Relaxed structures: MgSnO2

In MgSnO2, every Mg atom was replaced by Cu, Zn or Cd. Each began in the structure of MgSnO2, and the atoms and the lattice relaxed within its symmetry.

MgSnO2 (P4/nmm), unstable to distortion according to a learned potential, relaxed in r2SCAN+D3(BJ) (VASP):
{"group": "P4/nmm", "origin": 2, "cell": {"a": 3.851, "c": 7.735}, "sites": [["Mg", "2c", 0.25, 0.25, 0.8635], ["O", "4f", 0.25, 0.75, 0.1961], ["Sn", "2c", 0.25, 0.25, 0.3423]]}

CuSnO2 (P4/nmm), unstable to distortion according to a learned potential, relaxed in r2SCAN+D3(BJ) (VASP):
{"group": "P4/nmm", "origin": 2, "cell": {"a": 3.796, "c": 7.819}, "sites": [["Cu", "2c", 0.25, 0.25, 0.8511], ["O", "4f", 0.25, 0.75, 0.1985], ["Sn", "2c", 0.25, 0.25, 0.3439]]}

ZnSnO2 (P4/nmm), unstable to distortion according to a learned potential, relaxed in r2SCAN+D3(BJ) (VASP):
{"group": "P4/nmm", "origin": 2, "cell": {"a": 3.848, "c": 7.844}, "sites": [["O", "4f", 0.25, 0.75, 0.1972], ["Sn", "2c", 0.25, 0.25, 0.3412], ["Zn", "2c", 0.25, 0.25, 0.8717]]}

CdSnO2 (P4/nmm), held on the lattice of MgSnO2, relaxed in r2SCAN+D3(BJ) (VASP):
{"group": "P4/nmm", "origin": 2, "cell": {"a": 3.851, "c": 7.734}, "sites": [["Cd", "2c", 0.25, 0.25, 0.9227], ["O", "4f", 0.25, 0.75, 0.2119], ["Sn", "2c", 0.25, 0.25, 0.355]]}

CdSnO2 (P4/nmm), held on the lattice of MgSnO2, relaxed in LDA (SIESTA):
{"group": "P4/nmm", "origin": 2, "cell": {"a": 3.836, "c": 7.57}, "sites": [["Cd", "2c", 0.25, 0.25, 0.9283], ["O", "4f", 0.25, 0.75, 0.2076], ["Sn", "2c", 0.25, 0.25, 0.358]]}
